Relaxed structures: TiSiO4

In TiSiO4, every Ti atom was replaced by Zr, Nb or Hf. Each began in the structure of TiSiO4, and the atoms and the lattice relaxed within its symmetry.

TiSiO4 (P2), relaxed in PBEsol (VASP):
{"group": "P2", "cell": {"a": 5.469, "b": 5.935, "c": 9.24, "beta": 91.22}, "sites": [["O", "2e", 0.0777, 0.827, 0.1575], ["O", "2e", 0.0846, 0.4992, 0.3528], ["O", "2e", 0.2482, 0.1755, 0.9535], ["O", "2e", 0.2661, 0.1452, 0.5423], ["O", "2e", 0.4236, 0.8286, 0.364], ["O", "2e", 0.4321, 0.5254, 0.1563], ["Si", "1d", 0.5, 0.9884, 0.5], ["Si", "2e", 0.2541, 0.6707, 0.2599], ["Ti", "1a", 0, 0.9939, 0], ["Ti", "1b", 0, 0.3179, 0.5], ["Ti", "1c", 0.5, 0.3568, 0]]}

ZrSiO4 (P2), unstable to distortion according to a learned potential, relaxed in PBEsol (VASP):
{"group": "P2", "cell": {"a": 5.746, "b": 6.206, "c": 9.544, "beta": 92.13}, "sites": [["O", "2e", 0.0853, 0.8211, 0.1679], ["O", "2e", 0.1022, 0.5006, 0.3533], ["O", "2e", 0.2461, 0.181, 0.9494], ["O", "2e", 0.2784, 0.13, 0.543], ["O", "2e", 0.416, 0.8259, 0.3703], ["O", "2e", 0.4298, 0.5439, 0.1647], ["Si", "1d", 0.5, 0.981, 0.5], ["Si", "2e", 0.2574, 0.6728, 0.2671], ["Zr", "1a", 0, 0.9877, 0], ["Zr", "1b", 0, 0.3075, 0.5], ["Zr", "1c", 0.5, 0.373, 0]]}

HfSiO4 (P2), unstable to distortion according to a learned potential, relaxed in PBEsol (VASP):
{"group": "P2", "cell": {"a": 5.704, "b": 6.164, "c": 9.503, "beta": 91.93}, "sites": [["Hf", "1a", 0, 0.9887, 0], ["Hf", "1b", 0, 0.3085, 0.5], ["Hf", "1c", 0.5, 0.3712, 0], ["O", "2e", 0.0843, 0.8223, 0.1665], ["O", "2e", 0.0983, 0.5001, 0.3526], ["O", "2e", 0.2465, 0.1805, 0.9495], ["O", "2e", 0.2769, 0.1319, 0.5433], ["O", "2e", 0.4159, 0.8258, 0.3698], ["O", "2e", 0.4296, 0.5418, 0.1636], ["Si", "1d", 0.5, 0.9819, 0.5], ["Si", "2e", 0.256, 0.6724, 0.2661]]}

HfSiO4 (P2), held on the lattice of TiSiO4, relaxed in PBEsol (VASP):
{"group": "P2", "cell": {"a": 5.469, "b": 5.935, "c": 9.24, "beta": 91.22}, "sites": [["Hf", "1a", 0, 0.9806, 0], ["Hf", "1b", 0, 0.2712, 0.5], ["Hf", "1c", 0.5, 0.4037, 0], ["O", "2e", 0.0346, 0.7938, 0.17], ["O", "2e", 0.1169, 0.4505, 0.3455], ["O", "2e", 0.2484, 0.1926, 0.9612], ["O", "2e", 0.2983, 0.1393, 0.5849], ["O", "2e", 0.3335, 0.8409, 0.3918], ["O", "2e", 0.4622, 0.5914, 0.1689], ["Si", "1d", 0.5, 0.9928, 0.5], ["Si", "2e", 0.2387, 0.6673, 0.2694]]}
